Relaxed structures: Zr8CO3

One point defect at a time was put into Zr8CO3: O vacancy (site 1 of 2); Zr vacancy (site 2 of 3); Zr vacancy (site 3 of 3). The perfect cell has 36 atoms. Its lattice was held, and the atoms relaxed.

Zr8CO3 (C2/m), relaxed in r2SCAN:
{"group": "C2/m", "cell": {"a": 10.478, "b": 6.586, "c": 7.737, "beta": 132.51}, "sites": [["C", "2a", 0, 0, 0], ["O", "2b", 0, 0.5, 0], ["O", "4f", 0.25, 0.25, 0.5], ["Zr", "4i", 0.0373, 0.5, 0.3338], ["Zr", "4i", 0.039, 0, 0.3291], ["Zr", "8j", 0.2073, 0.2468, 0.1645]]}

Zr8CO3 (C2/m), relaxed in PBEsol:
{"group": "C2/m", "cell": {"a": 10.339, "b": 6.543, "c": 7.662, "beta": 132.31}, "sites": [["C", "2a", 0, 0, 0], ["O", "2b", 0, 0.5, 0], ["O", "4f", 0.25, 0.25, 0.5], ["Zr", "4i", 0.0408, 0.5, 0.3341], ["Zr", "4i", 0.0413, 0, 0.3303], ["Zr", "8j", 0.2066, 0.2472, 0.1644]]}

A neutral O vacancy (site 1 of 2) in Zr8CO3 (C2/m), 36-atom cell, relaxed in r2SCAN:
{"group": "C2/m", "cell": {"a": 10.478, "b": 19.758, "c": 7.737, "beta": 132.51}, "sites": [["C", "2a", 0, 0, 0], ["C", "4g", 0, 0.3326, 0], ["O", "4f", 0.25, 0.25, 0.5], ["O", "4g", 0, 0.1663, 0], ["O", "8j", 0.249, 0.0844, 0.4962], ["Zr", "4i", 0.0424, 0.5, 0.3436], ["Zr", "4i", 0.0426, 0, 0.3322], ["Zr", "8j", 0.0364, 0.1671, 0.3332], ["Zr", "8j", 0.0398, 0.3338, 0.328], ["Zr", "8j", 0.206, 0.0821, 0.1616], ["Zr", "8j", 0.2075, 0.2509, 0.1639], ["Zr", "8j", 0.212, 0.4145, 0.1698]]}

A neutral O vacancy (site 1 of 2) in Zr8CO3 (C2/m), 36-atom cell, relaxed in PBEsol:
{"group": "C2/m", "cell": {"a": 10.339, "b": 19.629, "c": 7.662, "beta": 132.31}, "sites": [["C", "2a", 0, 0, 0], ["C", "4g", 0, 0.3329, 0], ["O", "4f", 0.25, 0.25, 0.5], ["O", "4g", 0, 0.1663, 0], ["O", "8j", 0.2497, 0.0837, 0.4982], ["Zr", "4i", 0.0428, 0.5, 0.3424], ["Zr", "4i", 0.0445, 0, 0.3333], ["Zr", "8j", 0.0397, 0.167, 0.334], ["Zr", "8j", 0.0421, 0.3338, 0.3291], ["Zr", "8j", 0.2052, 0.0823, 0.1623], ["Zr", "8j", 0.2063, 0.2508, 0.1639], ["Zr", "8j", 0.2109, 0.4146, 0.1686]]}

A neutral Zr vacancy (site 2 of 3) in Zr8CO3 (C2/m), 36-atom cell, relaxed in r2SCAN:
35
Lattice="-5.2282 0 5.7027 5.2502 0 5.7043 -5.2392 9.8789 -0.0008" pbc="T T T"
C 0.04 0 0.099
Zr -3.948 8.209 0.974
Zr -1.276 0 1.919
Zr -1.394 3.304 1.886
O -0.059 1.753 2.812
O -5.216 4.955 2.841
O -5.298 8.126 2.811
Zr -3.859 3.289 3.796
Zr 1.304 3.285 3.768
Zr -3.935 6.594 3.767
Zr -1.268 1.636 4.745
Zr -1.292 4.902 4.746
Zr -6.531 4.976 4.746
Zr -6.507 8.243 4.745
Zr -1.244 8.262 4.803
C 0.031 3.248 5.665
O -5.22 3.276 5.706
C -5.208 6.631 5.664
O 0.019 6.603 5.707
O -0.097 0 5.811
Zr 1.32 4.893 6.619
Zr -3.919 4.986 6.618
Zr 1.298 1.622 6.675
Zr -3.937 1.67 6.678
Zr -3.941 8.257 6.674
Zr -1.308 3.29 7.563
Zr -6.547 6.589 7.562
Zr -1.383 6.575 7.589
Zr -1.28 0 7.651
O 0.048 1.714 8.535
O -5.205 4.924 8.545
O -5.191 8.165 8.534
Zr 1.312 0 9.55
Zr -3.848 6.59 9.499
Zr -1.233 1.617 10.507

A neutral Zr vacancy (site 2 of 3) in Zr8CO3 (C2/m), 36-atom cell, relaxed in PBEsol:
35
Lattice="-5.1582 0 5.6653 5.1805 0 5.6675 -5.1694 9.8143 -0.0011" pbc="T T T"
C 0.032 0 0.086
Zr -3.906 8.162 0.974
Zr -1.252 0 1.911
Zr -1.339 3.286 1.876
O -0.053 1.704 2.807
O -5.147 4.921 2.823
O -5.223 8.11 2.806
Zr 1.269 3.252 3.741
Zr -3.901 6.563 3.74
Zr -3.839 3.267 3.768
Zr -1.248 1.627 4.717
Zr -6.429 4.938 4.717
Zr -1.259 4.876 4.718
Zr -6.417 8.187 4.716
Zr -1.227 8.198 4.769
C 0.029 3.228 5.632
C -5.141 6.586 5.631
O -5.151 3.251 5.668
O 0.018 6.563 5.669
O -0.083 0 5.754
Zr 1.274 1.607 6.619
Zr -3.894 1.653 6.64
Zr -3.876 4.949 6.576
Zr 1.294 4.866 6.577
Zr -3.895 8.207 6.618
Zr -1.27 3.27 7.52
Zr -6.439 6.544 7.519
Zr -1.328 6.528 7.542
Zr -1.248 0 7.595
O 0.042 1.685 8.479
O -5.136 4.893 8.49
O -5.127 8.129 8.478
Zr -3.828 6.547 9.434
Zr 1.282 0 9.485
Zr -1.216 1.616 10.435

A neutral Zr vacancy (site 3 of 3) in Zr8CO3 (C2/m), 36-atom cell, relaxed in r2SCAN:
35
Lattice="-5.2282 0 5.7027 5.2502 0 5.7043 -5.2392 9.8789 -0.0008" pbc="T T T"
Zr -3.939 8.245 0.955
Zr -1.268 0.008 1.895
Zr -1.344 3.31 1.896
O 0.006 1.631 2.85
O -5.226 4.939 2.855
O -5.201 8.265 2.956
Zr 1.332 0.045 3.821
Zr -3.901 3.263 3.778
Zr 1.308 3.309 3.812
Zr -3.945 6.538 3.832
Zr -6.581 4.928 4.748
Zr -1.306 4.923 4.744
Zr -1.347 1.692 4.764
Zr -6.505 8.215 4.821
Zr -1.322 8.271 4.826
O -0.063 0.096 5.641
O 0.053 6.556 5.635
C -5.217 0.013 5.698
O -5.213 3.307 5.702
C 0.017 3.288 5.694
C -5.259 6.523 5.68
Zr -3.904 1.619 6.634
Zr 1.316 1.638 6.591
Zr 1.338 4.921 6.629
Zr -3.901 4.986 6.588
Zr -1.29 3.27 7.58
Zr -6.48 6.624 7.567
Zr -1.217 6.59 7.642
Zr -6.55 9.838 7.594
O 0.027 1.594 8.511
O -5.206 4.98 8.541
O -5.333 8.214 8.7
Zr -3.862 6.641 9.504
Zr -3.937 9.832 9.533
Zr -1.305 1.616 10.45

A neutral Zr vacancy (site 3 of 3) in Zr8CO3 (C2/m), 36-atom cell, relaxed in PBEsol:
35
Lattice="-5.1582 0 5.6653 5.1805 0 5.6675 -5.1694 9.8143 -0.0011" pbc="T T T"
Zr -3.89 8.189 0.948
Zr -1.243 0.013 1.891
Zr -1.285 3.291 1.883
O 0.004 1.621 2.83
O -5.153 4.91 2.836
O -5.136 8.195 2.917
Zr 1.272 0.033 3.8
Zr -3.877 3.24 3.757
Zr 1.279 3.288 3.782
Zr -3.902 6.5 3.805
Zr -1.319 1.679 4.728
Zr -6.482 4.898 4.715
Zr -1.272 4.893 4.709
Zr -6.41 8.167 4.784
Zr -1.305 8.211 4.788
O -0.054 0.079 5.624
C -5.179 6.496 5.646
O 0.047 6.518 5.619
C -5.156 0.008 5.662
O -5.144 3.287 5.66
C 0.018 3.263 5.66
Zr -3.859 1.611 6.591
Zr 1.284 1.611 6.558
Zr 1.315 4.89 6.582
Zr -3.86 4.953 6.552
Zr -1.254 3.252 7.535
Zr -6.381 6.58 7.525
Zr -6.427 9.778 7.543
Zr -1.18 6.541 7.588
O 0.021 1.597 8.465
O -5.13 4.94 8.48
O -5.257 8.174 8.628
Zr -3.85 6.594 9.436
Zr -3.902 9.768 9.458
Zr -1.278 1.612 10.384
